Computed properties of Y8In3GaO2 (Pm)

This crystal was derived from Y4In2O (P21/m) by replacing 25% of the In by Ga in an ordered pattern.

Method
The geometry is from r2SCAN (VASP, 520 eV cutoff) under symmetry constraints. Values from PBEsol (VASP) and the machine-learned potential SevenNet-l3i5 follow a separate relaxation.

Computing times, on virtual CPUs of a shared AMD EPYC server
Method | k-points | One run
r2SCAN (VASP) | 5×5×4 | 3.7 min on 16 CPUs
PBEsol (VASP) | 5×5×4 | 4 min on 8 CPUs
SevenNet-l3i5 | n/a | under 1 s on 1 CPU
One run is the wall time to compute the 14-atom cell from scratch, at fixed geometry with those k-points, plus any analysis of its bands, orbitals and charges, which differs between methods.

The density of states is a broadened average over interpolated bands, and can be 20% or more from the value at the Fermi level itself.

Structure
The crystal is monoclinic, Pm (No. 6), with a = 6.295 Å, b = 6.838 Å, c = 8.967 Å, β = 110.0°. Its sites are O 1b (0.913, 1/2, 0.205), 1a (0.088, 0, 0.795); Y 1b (0.273, 1/2, 0.348), 1a (0.728, 0, 0.643), 1b (0.835, 1/2, 0.947), 1a (0.178, 0, 0.055), 2c (0.264, 0.252, 0.736), 2c (0.729, 0.255, 0.266); Ga 1b (0.341, 1/2, 0.031); In 1a (0.664, 0, 0.970), 1b (0.780, 1/2, 0.584), 1a (0.214, 0, 0.418).

Properties
Property | Method and value
Formation energy (eV/atom) | r2SCAN gives −1.349, PBEsol gives −1.213, SevenNet-l3i5 gives −1.154
Volume per atom (Å³) | r2SCAN gives 25.90, PBEsol gives 24.93, SevenNet-l3i5 gives 26.41
Density of states within 0.4 eV of E_F (states/eV per atom) | r2SCAN gives 0.48, PBEsol gives 0.65

It has no band gap in r2SCAN.